Crystal record: LiNi2Ga3O8 (Cm)

The starting structure is that of LiCr3Fe2O8 (R3m), with Fe replaced by Ni, and Cr replaced by Ga.

Method
VASP relaxed the atoms and the lattice in PBE+U, with PBE PAW potentials (Li_sv, O, Ni_pv, Ga_d), a 520 eV cutoff, Gaussian smearing of 0.05 eV, U = 6.2 eV on Ni d and 5×5×5 k-points along the computed cell's own vectors. r2SCAN was run once at that geometry, with no U, from the same starting spins. The spins are collinear and spin–orbit coupling is left out, so no moment has an orbital part. An atom's moment is the part within a sphere round it, so the atoms' moments needn't add up to the cell's. In a test, such moments on V to Ni lay typically 0.2 to 0.4 μB from measured ordered moments. In a test, a search of spin orders like the one below ended with antiparallel spins for three in four known antiferromagnets, and with parallel ones for seven in eight ferromagnets.

Computing times, on virtual CPUs of a shared Intel Xeon server
Method | k-points | Work | Runs | Total CPU time
PBE+U (VASP) | 5×5×5 | 1 cell of 14 atoms, relaxed | 37 | 18 h
r2SCAN (VASP) | 5×5×5 | 1 cell of 14 atoms, fixed geometry | 1 | 90 min
A total includes any relaxation, mostly from another method's geometry, and further runs for band edges, spin states, other properties or references, whose cells and meshes can differ.

The relaxed crystal lies within 0.1 Å of the higher symmetry R3m. In a test of crystals so near a higher symmetry, about one in twenty had stopped over 1 meV per atom short of its minimum. The PBE+U formation energy is against the pure elements, each relaxed by the same method but with no U on Ni. It includes the fitted corrections of Wang et al. (2021) that the Materials Project uses: −0.687 eV for each O and −2.541 eV for each Ni. In a test on known compounds, such values lay typically 0.05 eV per atom from measured enthalpies, and over 0.18 in one case of ten. It doesn't show whether the crystal is stable against other compounds.

Results
Net spin moment of the 14-atom cell: PBE+U gives 2.00 μB, r2SCAN gives 2.00 μB
Formation energy: PBE+U gives −1.791 eV/atom
Volume: PBE+U gives 10.36 Å³ per atom

In PBE+U the state given has parallel spins, and a gap at the computed k-points. Its spins started with sizes of 1 μB on Ni. The crystal was first relaxed from a start with parallel spins, and two other patterns of signs were then tried at that geometry. The lower lay 52 meV per atom of Ni below the first state, so it was relaxed in its turn and was taken further. The first had parallel spins, with a net moment of 4.00 μB for this cell. An order that wasn't tried may lie lower. While the symmetry was kept, the lowest of these states had partly filled d levels and no gap. So it was relaxed again with no symmetry, which lets the d orbitals fill otherwise. That lowered it by 37 meV per atom, and gave the structure and values here. The orders weren't compared again. Any distortions of under 0.02 Å were then averaged out. The crystal started in the space group R3m and ended in Cm. That change may belong to this one state at 0 K, and need not be seen in a sample.

Structure
The crystal is monoclinic, Cm (No. 8), with a = 10.142 Å, b = 5.888 Å, c = 5.875 Å, β = 124.2°. These and the sites are of the conventional cell, and the computed one has 14 atoms.

Element | Site | Position | Spin moment in PBE+U (μB) | Spin moment in r2SCAN (μB)
Li | 2a | 0.7458, 0, 0.2577 | 0.00 | 0.00
O | 4b | 0.3853, 0.2224, 0.3967 | 0.01 | 0.00
O | 2a | 0.6052, 0, 0.8382 | 0.01 | 0.00
O | 2a | 0.6131, 0, 0.3843 | 0.00 | 0.00
O | 2a | 0.1415, 0, 0.8623 | 0.04 | 0.08
O | 2a | 0.1497, 0, 0.4148 | 0.02 | 0.04
O | 4b | 0.3678, 0.2252, 0.8533 | 0.03 | 0.07
Ni | 2a | 0.0069, 0, 0.0012 | 1.82 | 1.71
Ni | 2a | 0.3790, 0, 0.6237 | −0.06 | −0.06
Ga | 2a | 0.3795, 0, 0.1300 | 0.00 | 0.00
Ga | 4b | 0.1257, 0.2543, 0.6228 | 0.00 | 0.00